Relaxed structures: Sn4Ge2STe5

In Sn4Ge2STe5, one Te atom in 20 (site 5 of 5) was replaced by Cl or Sb. All runs used one cell of 48 atoms, in which the atoms and the lattice relaxed.

Sn4Ge2STe5 (P3m1), relaxed in r2SCAN (our DFT code):
{"group": "P3m1", "cell": {"a": 4.315, "c": 22.44}, "sites": [["Ge", "1b", "1/3", "2/3", 0.2546], ["Ge", "1b", "1/3", "2/3", 0.7389], ["S", "1a", 0, 0, 0.3399], ["Sn", "1a", 0, 0, 0.0858], ["Sn", "1a", 0, 0, 0.5715], ["Sn", "1c", "2/3", "1/3", 0.3931], ["Sn", "1c", "2/3", "1/3", 0.9067], ["Te", "1a", 0, 0, 0.8327], ["Te", "1b", "1/3", "2/3", 0.0116], ["Te", "1b", "1/3", "2/3", 0.4975], ["Te", "1c", "2/3", "1/3", 0.1915], ["Te", "1c", "2/3", "1/3", 0.6763]]}

Sn4Ge2STe5 (P3m1), relaxed in PBEsol (our DFT code):
{"group": "P3m1", "cell": {"a": 4.278, "c": 21.377}, "sites": [["Ge", "1b", "1/3", "2/3", 0.2581], ["Ge", "1b", "1/3", "2/3", 0.74], ["S", "1a", 0, 0, 0.6656], ["Sn", "1a", 0, 0, 0.4263], ["Sn", "1a", 0, 0, 0.9095], ["Sn", "1c", "2/3", "1/3", 0.0896], ["Sn", "1c", "2/3", "1/3", 0.6063], ["Te", "1a", 0, 0, 0.1709], ["Te", "1b", "1/3", "2/3", 0.5072], ["Te", "1b", "1/3", "2/3", 0.9906], ["Te", "1c", "2/3", "1/3", 0.3266], ["Te", "1c", "2/3", "1/3", 0.8093]]}

Sn4Ge2STe5 (P3m1), relaxed in r2SCAN+rVV10 (our DFT code):
{"group": "P3m1", "cell": {"a": 4.297, "c": 21.98}, "sites": [["Ge", "1b", "1/3", "2/3", 0.2601], ["Ge", "1b", "1/3", "2/3", 0.7438], ["S", "1a", 0, 0, 0.6617], ["Sn", "1a", 0, 0, 0.4277], ["Sn", "1a", 0, 0, 0.9127], ["Sn", "1c", "2/3", "1/3", 0.092], ["Sn", "1c", "2/3", "1/3", 0.6064], ["Te", "1a", 0, 0, 0.1685], ["Te", "1b", "1/3", "2/3", 0.5041], ["Te", "1b", "1/3", "2/3", 0.9893], ["Te", "1c", "2/3", "1/3", 0.3248], ["Te", "1c", "2/3", "1/3", 0.809]]}

Sn4Ge2STe5 (P3m1), relaxed in HSE06 (our DFT code):
{"group": "P3m1", "cell": {"a": 4.308, "c": 22.097}, "sites": [["Ge", "1b", "1/3", "2/3", 0.2599], ["Ge", "1b", "1/3", "2/3", 0.7441], ["S", "1a", 0, 0, 0.6619], ["Sn", "1a", 0, 0, 0.4275], ["Sn", "1a", 0, 0, 0.9131], ["Sn", "1c", "2/3", "1/3", 0.0924], ["Sn", "1c", "2/3", "1/3", 0.6067], ["Te", "1a", 0, 0, 0.1684], ["Te", "1b", "1/3", "2/3", 0.5034], ["Te", "1b", "1/3", "2/3", 0.9891], ["Te", "1c", "2/3", "1/3", 0.3243], ["Te", "1c", "2/3", "1/3", 0.8092]]}

Sn4Ge2STe5 (P3m1), relaxed in LDA (CP2K):
{"group": "P3m1", "cell": {"a": 4.252, "c": 21.412}, "sites": [["Ge", "1b", "1/3", "2/3", 0.2588], ["Ge", "1b", "1/3", "2/3", 0.741], ["S", "1a", 0, 0, 0.3357], ["Sn", "1a", 0, 0, 0.0891], ["Sn", "1a", 0, 0, 0.5726], ["Sn", "1c", "2/3", "1/3", 0.3934], ["Sn", "1c", "2/3", "1/3", 0.9096], ["Te", "1a", 0, 0, 0.8308], ["Te", "1b", "1/3", "2/3", 0.0103], ["Te", "1b", "1/3", "2/3", 0.494], ["Te", "1c", "2/3", "1/3", 0.1908], ["Te", "1c", "2/3", "1/3", 0.6738]]}

Cl substituting for Te (site 5 of 5) in Sn4Ge2STe5 (P3m1), 1 in 20, relaxed in r2SCAN (our DFT code):
{"group": "P3m1", "cell": {"a": 8.606, "c": 22.468}, "sites": [["Cl", "1a", 0, 0, 0.5036], ["Ge", "1a", 0, 0, 0.2538], ["Ge", "1a", 0, 0, 0.7412], ["Ge", "3d", 0.0076, 0.5038, 0.74], ["Ge", "3d", 0.501, 0.002, 0.2538], ["S", "1b", "1/3", "2/3", 0.3412], ["S", "3d", 0.336, 0.168, 0.3389], ["Sn", "1b", "1/3", "2/3", 0.085], ["Sn", "1b", "1/3", "2/3", 0.574], ["Sn", "1c", "2/3", "1/3", 0.393], ["Sn", "1c", "2/3", "1/3", 0.907], ["Sn", "3d", 0.1661, 0.3321, 0.9063], ["Sn", "3d", 0.1665, 0.3331, 0.3931], ["Sn", "3d", 0.3328, 0.1664, 0.0846], ["Sn", "3d", 0.34, 0.17, 0.575], ["Te", "1a", 0, 0, 0.0088], ["Te", "1b", "1/3", "2/3", 0.8289], ["Te", "1c", "2/3", "1/3", 0.1897], ["Te", "1c", "2/3", "1/3", 0.67], ["Te", "3d", 0.1665, 0.3331, 0.1905], ["Te", "3d", 0.167, 0.3341, 0.6773], ["Te", "3d", 0.3331, 0.1665, 0.8318], ["Te", "3d", 0.5, 0.0001, 0.0102], ["Te", "3d", 0.5004, 0.0008, 0.4997]]}

Cl substituting for Te (site 5 of 5) in Sn4Ge2STe5 (P3m1), 1 in 20, relaxed in PBEsol (our DFT code):
{"group": "P3m1", "cell": {"a": 8.531, "c": 21.402}, "sites": [["Cl", "1a", 0, 0, 0.489], ["Ge", "1a", 0, 0, 0.2598], ["Ge", "1a", 0, 0, 0.7425], ["Ge", "3d", 0.0059, 0.503, 0.7442], ["Ge", "3d", 0.5021, 0.0043, 0.2609], ["S", "1b", "1/3", "2/3", 0.3355], ["S", "3d", 0.3391, 0.1695, 0.3327], ["Sn", "1b", "1/3", "2/3", 0.0906], ["Sn", "1b", "1/3", "2/3", 0.575], ["Sn", "1c", "2/3", "1/3", 0.3949], ["Sn", "1c", "2/3", "1/3", 0.9106], ["Sn", "3d", 0.1655, 0.3311, 0.9116], ["Sn", "3d", 0.1669, 0.3338, 0.3944], ["Sn", "3d", 0.3328, 0.1664, 0.0913], ["Sn", "3d", 0.3334, 0.1667, 0.5758], ["Te", "1a", 0, 0, 0.0077], ["Te", "1b", "1/3", "2/3", 0.8266], ["Te", "1c", "2/3", "1/3", 0.1893], ["Te", "1c", "2/3", "1/3", 0.6658], ["Te", "3d", 0.1666, 0.3332, 0.1903], ["Te", "3d", 0.1674, 0.3348, 0.6736], ["Te", "3d", 0.3327, 0.1664, 0.8277], ["Te", "3d", 0.5001, 0.0002, 0.4935], ["Te", "3d", 0.5003, 0.0006, 0.0082]]}

Cl substituting for Te (site 5 of 5) in Sn4Ge2STe5 (P3m1), 1 in 20, relaxed in LDA (CP2K):
{"group": "P3m1", "cell": {"a": 8.482, "c": 21.398}, "sites": [["Cl", "1a", 0, 0, 0.4909], ["Ge", "1a", 0, 0, 0.2591], ["Ge", "1a", 0, 0, 0.7419], ["Ge", "3d", 0.0054, 0.5027, 0.7427], ["Ge", "3d", 0.5008, 0.0016, 0.2595], ["S", "1b", "1/3", "2/3", 0.3366], ["S", "3d", 0.3361, 0.168, 0.3346], ["Sn", "1b", "1/3", "2/3", 0.0892], ["Sn", "1b", "1/3", "2/3", 0.5739], ["Sn", "1c", "2/3", "1/3", 0.3938], ["Sn", "1c", "2/3", "1/3", 0.91], ["Sn", "3d", 0.1657, 0.3315, 0.9103], ["Sn", "3d", 0.1662, 0.3324, 0.3943], ["Sn", "3d", 0.3332, 0.1666, 0.5743], ["Sn", "3d", 0.3334, 0.1667, 0.0895], ["Te", "1a", 0, 0, 0.0088], ["Te", "1b", "1/3", "2/3", 0.8283], ["Te", "1c", "2/3", "1/3", 0.19], ["Te", "1c", "2/3", "1/3", 0.6662], ["Te", "3d", 0.1666, 0.3333, 0.1906], ["Te", "3d", 0.1673, 0.3346, 0.6741], ["Te", "3d", 0.3328, 0.1664, 0.8296], ["Te", "3d", 0.5002, 0.0004, 0.0093], ["Te", "3d", 0.5004, 0.0008, 0.495]]}

Sb substituting for Te (site 5 of 5) in Sn4Ge2STe5 (P3m1), 1 in 20, relaxed in r2SCAN (our DFT code) (doubtful: the cells may differ in a second way, such as a distortion that only some of them made, so their differences needn't come from the stated change):
48
Lattice="8.5857 0 0 -4.2929 7.6919 0.0857 0 0.2469 21.8605" pbc="T T T"
Te -0.004 2.694 0.261
Te 4.288 2.69 0.256
Te -2.154 6.526 0.288
Te 2.145 6.526 0.288
Sn -2.15 3.927 1.918
Sn 2.141 3.927 1.918
Sn -0.004 7.667 2.056
Sn 4.288 7.679 2.072
Te 2.144 1.356 4.12
Te 6.433 1.356 4.12
Te -0.004 5.385 4.164
Te 4.288 5.388 4.164
Ge -2.145 6.566 5.561
Ge 2.136 6.566 5.561
Ge -0.004 2.339 5.728
Ge 4.288 2.332 5.772
S -0.004 0.49 7.27
S 4.288 0.494 7.285
S 2.16 3.76 7.495
S 6.417 3.76 7.495
Sn 2.111 1.395 8.735
Sn 6.466 1.395 8.735
Sn -0.004 4.832 8.744
Sn 4.288 4.883 8.697
Sb -0.004 2.689 10.867
Te 4.288 2.741 10.884
Te -2.144 6.512 10.927
Te 2.135 6.512 10.927
Sn -2.086 3.908 12.54
Sn 2.077 3.908 12.54
Sn 4.288 7.785 12.535
Sn -0.004 7.663 12.632
Te 2.142 1.493 14.761
Te 6.435 1.493 14.761
Te -0.004 5.329 14.806
Te 4.288 5.31 14.812
Ge -0.004 2.599 16.221
Ge 4.288 2.689 16.195
Ge -2.175 6.483 16.247
Ge 2.167 6.483 16.247
Te -0.004 0.297 18.194
Te 4.288 0.296 18.211
Te -2.15 4.16 18.241
Te 2.142 4.16 18.241
Sn 2.147 1.516 19.881
Sn 6.43 1.516 19.881
Sn 4.288 5.332 19.958
Sn -0.004 5.36 19.955

Sb substituting for Te (site 5 of 5) in Sn4Ge2STe5 (P3m1), 1 in 20, relaxed in PBEsol (our DFT code):
48
Lattice="8.5454 0 0 -4.2727 7.4133 0.0115 0 0.0341 21.226" pbc="T T T"
Te -0.004 2.485 0.215
Te 4.268 2.496 0.216
Te -2.143 6.202 0.202
Te 2.134 6.202 0.202
Sn -2.133 3.719 1.967
Sn 2.124 3.719 1.967
Sn -0.004 7.399 1.967
Sn 4.268 7.36 2.019
Te 2.13 1.238 4.035
Te 6.407 1.238 4.035
Te -0.004 4.973 4.075
Te 4.268 4.988 4.063
Ge 4.268 2.29 5.634
Ge -0.004 2.419 5.561
Ge -2.149 6.195 5.564
Ge 2.14 6.195 5.564
S 4.268 0.178 7.044
S -0.004 0.082 7.06
S 2.133 3.678 7.084
S 6.404 3.678 7.084
Sn 4.268 4.922 8.34
Sn 2.09 1.263 8.436
Sn 6.447 1.263 8.436
Sn -0.004 4.805 8.404
Sb -0.004 2.515 10.424
Te 4.268 2.525 10.443
Te -2.141 6.197 10.434
Te 2.133 6.197 10.434
Sn -0.004 0.065 12.11
Sn -2.079 3.693 12.143
Sn 2.07 3.693 12.143
Sn -0.004 7.427 12.172
Te 2.133 1.286 14.267
Te 6.404 1.286 14.267
Te -0.004 4.993 14.28
Te 4.268 4.982 14.271
Ge 4.268 2.521 15.749
Ge -0.004 2.496 15.753
Ge -2.169 6.188 15.751
Ge 2.16 6.188 15.751
Te 4.268 0.048 17.604
Te -0.004 0.058 17.599
Te -2.141 3.766 17.6
Te 2.132 3.766 17.6
Sn 2.141 1.273 19.351
Sn 6.395 1.273 19.351
Sn -0.004 4.971 19.375
Sn 4.268 4.978 19.358

Sb substituting for Te (site 5 of 5) in Sn4Ge2STe5 (P3m1), 1 in 20, relaxed in r2SCAN+rVV10 (our DFT code) (doubtful: the cells may differ in a second way, such as a distortion that only some of them made, so their differences needn't come from the stated change):
48
Lattice="8.5582 0 0 -4.2791 7.5918 0.0633 0 0.1839 21.5273" pbc="T T T"
Te -0.004 2.618 0.251
Te 4.275 2.615 0.25
Te -2.148 6.409 0.253
Te 2.139 6.409 0.253
Sn -2.143 3.845 1.932
Sn 2.135 3.845 1.932
Sn -0.004 7.549 2.025
Sn 4.275 7.559 2.045
Te 2.138 1.306 4.054
Te 6.412 1.306 4.054
Te -0.004 5.241 4.121
Te 4.275 5.249 4.119
Ge -2.136 6.425 5.535
Ge 2.127 6.425 5.535
Ge -0.004 2.308 5.647
Ge 4.275 2.307 5.693
S -0.004 0.406 7.166
S 4.275 0.417 7.178
S 2.157 3.716 7.311
S 6.392 3.716 7.311
Sn 4.275 4.873 8.516
Sn 2.105 1.356 8.611
Sn 6.445 1.356 8.611
Sn -0.004 4.815 8.56
Sb -0.004 2.65 10.662
Te 4.275 2.693 10.682
Te -2.137 6.412 10.691
Te 2.128 6.412 10.691
Sn -2.077 3.848 12.348
Sn 2.068 3.848 12.348
Sn 4.275 7.685 12.32
Sn -0.004 7.585 12.403
Te 2.135 1.44 14.507
Te 6.414 1.44 14.507
Te -0.004 5.226 14.549
Te 4.275 5.213 14.544
Ge -0.004 2.576 15.976
Ge 4.275 2.647 15.954
Ge -2.172 6.392 15.995
Ge 2.163 6.392 15.995
Te -0.004 0.221 17.899
Te 4.275 0.223 17.908
Te -2.144 4.035 17.926
Te 2.135 4.035 17.926
Sn 2.141 1.439 19.598
Sn 6.408 1.439 19.598
Sn -0.004 5.234 19.654
Sn 4.275 5.211 19.657

Sb substituting for Te (site 5 of 5) in Sn4Ge2STe5 (P3m1), 1 in 20, relaxed in HSE06 (our DFT code) (doubtful: the cells may differ in a second way, such as a distortion that only some of them made, so their differences needn't come from the stated change):
48
Lattice="8.5445 0 0 -4.2723 7.6286 0.0523 0 0.1499 21.8749" pbc="T T T"
Te 4.268 2.65 0.213
Te -0.004 2.655 0.224
Te -2.142 6.455 0.241
Te 2.133 6.455 0.241
Sn -2.138 3.903 1.881
Sn 2.129 3.903 1.881
Sn -0.004 7.595 2.02
Sn 4.268 7.606 2.035
Te 2.131 1.329 4.108
Te 6.405 1.329 4.108
Te -0.004 5.307 4.119
Te 4.268 5.313 4.122
Ge -2.138 6.506 5.521
Ge 2.129 6.506 5.521
Ge -0.004 2.304 5.731
Ge 4.268 2.298 5.776
S -0.004 0.417 7.245
S 4.268 0.43 7.257
S 2.151 3.685 7.489
S 6.384 3.685 7.489
Sn 2.101 1.334 8.72
Sn 6.434 1.334 8.72
Sn 4.268 4.798 8.724
Sn -0.004 4.748 8.767
Sb -0.004 2.607 10.885
Te 4.268 2.658 10.894
Te -2.131 6.399 10.928
Te 2.122 6.399 10.928
Sn 4.268 7.671 12.545
Sn -2.08 3.841 12.552
Sn 2.071 3.841 12.552
Sn -0.004 7.552 12.652
Te 2.131 1.406 14.779
Te 6.404 1.406 14.779
Te -0.004 5.222 14.807
Te 4.268 5.205 14.81
Ge 4.268 2.623 16.225
Ge -2.166 6.419 16.242
Ge 2.158 6.419 16.242
Ge -0.004 2.533 16.255
Te -0.004 0.202 18.185
Te 4.268 0.201 18.201
Te -2.141 4.022 18.215
Te 2.132 4.022 18.215
Sn 2.139 1.44 19.877
Sn 6.396 1.44 19.877
Sn -0.004 5.23 19.941
Sn 4.268 5.199 19.943

Sb substituting for Te (site 5 of 5) in Sn4Ge2STe5 (P3m1), 1 in 20, relaxed in LDA (CP2K):
48
Lattice="8.4843 0 0 -4.2421 7.4149 0.0412 0 0.1197 21.132" pbc="T T T"
Te -0.004 2.511 0.238
Te 4.238 2.51 0.24
Te -2.129 6.225 0.237
Te 2.12 6.225 0.237
Sn 2.115 3.706 1.943
Sn 6.361 3.706 1.943
Sn -0.004 7.356 1.992
Sn 4.238 7.354 2.021
Te 2.119 1.254 4.006
Te 6.356 1.254 4.006
Te -0.004 5.016 4.064
Te 4.238 5.029 4.059
Ge -0.004 2.308 5.55
Ge -2.116 6.175 5.537
Ge 2.108 6.175 5.537
Ge 4.238 2.282 5.595
S -0.004 0.237 7.034
S 4.238 0.264 7.038
S 2.13 3.711 7.084
S 6.345 3.711 7.084
Sn 4.238 4.872 8.32
Sn 2.084 1.293 8.418
Sn 6.391 1.293 8.418
Sn -0.004 4.797 8.375
Sb -0.004 2.581 10.409
Te 4.238 2.608 10.428
Te -2.122 6.266 10.426
Te 2.113 6.266 10.426
Sn -0.004 0.106 12.029
Sn -2.057 3.739 12.092
Sn 2.048 3.739 12.092
Sn -0.004 7.445 12.135
Te 2.117 1.373 14.209
Te 6.359 1.373 14.209
Te -0.004 5.077 14.238
Te 4.238 5.066 14.224
Ge -0.004 2.532 15.688
Ge 4.238 2.577 15.673
Ge -2.156 6.238 15.695
Ge 2.147 6.238 15.695
Te -0.004 0.151 17.553
Te 4.238 0.15 17.555
Te -2.125 3.869 17.57
Te 2.117 3.869 17.57
Sn 2.125 1.341 19.262
Sn 6.351 1.341 19.262
Sn -0.004 5.047 19.305
Sn 4.238 5.035 19.303
